Relaxed structures: Zr2TiPt4Si4

A uniaxial stress strained Zr2TiPt4Si4 along [010]. Positive strain is tensile. Indices refer to the conventional cell of the ordered crystal (Immm). The atoms and the rest of the lattice relaxed, so that the only stress is the imposed one.

Zr2TiPt4Si4 (Immm), -2.4% uniaxial strain along [010], relaxed in r2SCAN:
{"group": "Immm", "cell": {"a": 4.062, "b": 6.611, "c": 13.007}, "sites": [["Pt", "8l", 0, 0.2924, 0.3264], ["Si", "4h", 0, 0.1896, 0.5], ["Si", "4i", 0, 0, 0.2082], ["Ti", "2a", 0, 0, 0], ["Zr", "4j", 0, 0.5, 0.1196]]}

Zr2TiPt4Si4 (Immm), -2.4% uniaxial strain along [010], relaxed in PBEsol:
{"group": "Immm", "cell": {"a": 4.042, "b": 6.568, "c": 12.97}, "sites": [["Pt", "8l", 0, 0.2927, 0.3263], ["Si", "4h", 0, 0.1907, 0.5], ["Si", "4i", 0, 0, 0.2085], ["Ti", "2a", 0, 0, 0], ["Zr", "4j", 0, 0.5, 0.1188]]}

Zr2TiPt4Si4 (Immm), -1.2% uniaxial strain along [010], relaxed in r2SCAN:
{"group": "Immm", "cell": {"a": 4.044, "b": 6.692, "c": 12.97}, "sites": [["Pt", "8l", 0, 0.293, 0.3265], ["Si", "4h", 0, 0.1885, 0.5], ["Si", "4i", 0, 0, 0.2083], ["Ti", "2a", 0, 0, 0], ["Zr", "4j", 0, 0.5, 0.12]]}

Zr2TiPt4Si4 (Immm), -1.2% uniaxial strain along [010], relaxed in PBEsol:
{"group": "Immm", "cell": {"a": 4.022, "b": 6.649, "c": 12.936}, "sites": [["Pt", "8l", 0, 0.2935, 0.3264], ["Si", "4h", 0, 0.1895, 0.5], ["Si", "4i", 0, 0, 0.2089], ["Ti", "2a", 0, 0, 0], ["Zr", "4j", 0, 0.5, 0.1193]]}

Zr2TiPt4Si4 (Immm), +1.2% uniaxial strain along [010], relaxed in r2SCAN:
{"group": "Immm", "cell": {"a": 4.009, "b": 6.855, "c": 12.903}, "sites": [["Pt", "8l", 0, 0.2941, 0.3267], ["Si", "4h", 0, 0.1862, 0.5], ["Si", "4i", 0, 0, 0.208], ["Ti", "2a", 0, 0, 0], ["Zr", "4j", 0, 0.5, 0.1209]]}

Zr2TiPt4Si4 (Immm), +1.2% uniaxial strain along [010], relaxed in PBEsol:
{"group": "Immm", "cell": {"a": 3.985, "b": 6.81, "c": 12.87}, "sites": [["Pt", "8l", 0, 0.2946, 0.3266], ["Si", "4h", 0, 0.1872, 0.5], ["Si", "4i", 0, 0, 0.209], ["Ti", "2a", 0, 0, 0], ["Zr", "4j", 0, 0.5, 0.1202]]}

Zr2TiPt4Si4 (Immm), +2.4% uniaxial strain along [010], relaxed in r2SCAN:
{"group": "Immm", "cell": {"a": 3.992, "b": 6.936, "c": 12.874}, "sites": [["Pt", "8l", 0, 0.2945, 0.3268], ["Si", "4h", 0, 0.1851, 0.5], ["Si", "4i", 0, 0, 0.2078], ["Ti", "2a", 0, 0, 0], ["Zr", "4j", 0, 0.5, 0.1213]]}

Zr2TiPt4Si4 (Immm), +2.4% uniaxial strain along [010], relaxed in PBEsol:
{"group": "Immm", "cell": {"a": 3.967, "b": 6.891, "c": 12.841}, "sites": [["Pt", "8l", 0, 0.2951, 0.3267], ["Si", "4h", 0, 0.1859, 0.5], ["Si", "4i", 0, 0, 0.2089], ["Ti", "2a", 0, 0, 0], ["Zr", "4j", 0, 0.5, 0.1207]]}

Zr2TiPt4Si4 (Immm), +2.4% uniaxial strain along [010], other dimensions held, relaxed in r2SCAN:
{"group": "Immm", "cell": {"a": 4.026, "b": 6.936, "c": 12.935}, "sites": [["Pt", "8l", 0, 0.2941, 0.3266], ["Si", "4h", 0, 0.1853, 0.5], ["Si", "4i", 0, 0, 0.2079], ["Ti", "2a", 0, 0, 0], ["Zr", "4j", 0, 0.5, 0.1214]]}

Zr2TiPt4Si4 (Immm), +2.4% uniaxial strain along [010], other dimensions held, relaxed in PBEsol:
{"group": "Immm", "cell": {"a": 4.004, "b": 6.891, "c": 12.902}, "sites": [["Pt", "8l", 0, 0.2947, 0.3265], ["Si", "4h", 0, 0.1862, 0.5], ["Si", "4i", 0, 0, 0.2089], ["Ti", "2a", 0, 0, 0], ["Zr", "4j", 0, 0.5, 0.1207]]}
